Trigonal Co5Ag2Cu from first principles

The starting structure is that of Co (P6_3/mmc), with 1/4 of the Co replaced by Ag and 1/8 of the Co replaced by Cu in one ordered arrangement.

We optimised the atoms and lattice with plane-wave PBEsol in VASP, keeping the symmetry. We then ran all-electron LDA (FLEUR) on the result. For comparison we relaxed it with the machine-learned potential MACE-MPA-0.

Computing times, on virtual CPUs of a shared server
Method | k-points | One run
PBEsol (VASP) | 17×17×2 | not given
LDA (FLEUR) | 17×17×2 | 18 min on 6 CPUs
MACE-MPA-0 | n/a | under 1 s on 1 CPU
One run is the wall time to compute the 8-atom cell from scratch, at fixed geometry with those k-points, plus any analysis of its bands, orbitals and charges, which differs between methods.

The density of states is a broadened average over interpolated bands, and can be 20% or more from the value at the Fermi level itself. The spins were started parallel, and another order may lie lower.

Trigonal, P3m1 (No. 156), with a = 2.583 Å, c = 16.885 Å
Co 1b (1/3, 2/3, 0.0637), 1b (1/3, 2/3, 0.3352), 1c (2/3, 1/3, 0.4458), 1b (1/3, 2/3, 0.5623), 1c (2/3, 1/3, 0.6732)
Cu 1b (1/3, 2/3, 0.7926)
Ag 1c (2/3, 1/3, 0.1988), 1c (2/3, 1/3, 0.9284)

Property | PBEsol | MACE-MPA-0 | LDA
Formation energy (eV/atom) | 0.256 | 0.255 | n/a
Spin moment per atom (μB) | 1.00 | n/a | 0.97
Volume per atom (Å³) | 12.20 | 13.02 | n/a
Bulk modulus (GPa) | n/a | 141 | n/a
Density of states at E_F (states/eV per atom) | 0.83 | n/a | 0.91

It has no band gap in PBEsol, and the states at the Fermi level are mainly Co d.

At 0 K, MACE-MPA-0 finds no imaginary vibration at the zone centre. In PBEsol it is unstable against its elements.